Crystal record: Ag2In2SeTe3 (Pm)

This crystal was derived from Ag2In2SeTe3 (C2; itself made from AgInTe2 by substitution) by rearranging the Ag and In atoms into a pattern of space group Pm.

How was it computed?
Structure relaxed by PBEsol in the program VASP. Relaxed separately: the machine-learned potential PET-MAD-S 1.6.

Computing times, on virtual CPUs of a shared server
Method | k-points | One run
PBEsol (VASP) | 4×4×3 | 2.7 min on 6 CPUs
r2SCAN+rVV10 (VASP) | 4×4×3 | 4.4 min on 12 CPUs
PET-MAD-S 1.6 | n/a | under 1 s on 1 CPU
One run is the wall time to compute the 16-atom cell from scratch, at fixed geometry with those k-points, plus any analysis of its bands, orbitals and charges, which differs between methods.

What does the calculation predict?
Method | Formation energy (eV/atom) | Volume per atom (Å³) | Bulk modulus (GPa)
PBEsol | −0.224 | 31.58 | n/a
PET-MAD-S 1.6 | −0.378 | 32.49 | 41

It has no band gap in PBEsol.

What is known of its stability?
At 0 K, PET-MAD-S 1.6 finds no imaginary vibration in a supercell of 64 atoms. In PBEsol another ordering, of space group P1, lies 29 meV/atom lower.

Where are the atoms?
The crystal is monoclinic (Pm). Its primitive cell in extended XYZ format, in Å:
16
Lattice="-3.1418 -7.0236 0.0263 3.1703 -4.2472 -5.6424 6.3565 -2.8221 5.6957" pbc="T T T"
Se 0.862 -6.985 0.014
Se 7.146 -7.075 0.051
Ag 2.338 -6.455 2.02
Ag 2.269 -7.809 -1.964
Ag 5.567 -3.488 3.59
Ag -0.7 -5.106 -0.702
In 2.321 -3.447 -3.544
In 5.621 -4.912 -0.588
In 5.502 -9.138 0.863
In 2.593 -1.992 0.555
Te 0.699 -2.844 -1.349
Te 4.061 -9.819 -1.465
Te 0.93 -8.428 -4.271
Te 3.922 -4.274 1.539
Te 3.955 -8.377 2.967
Te 3.967 -5.724 -2.827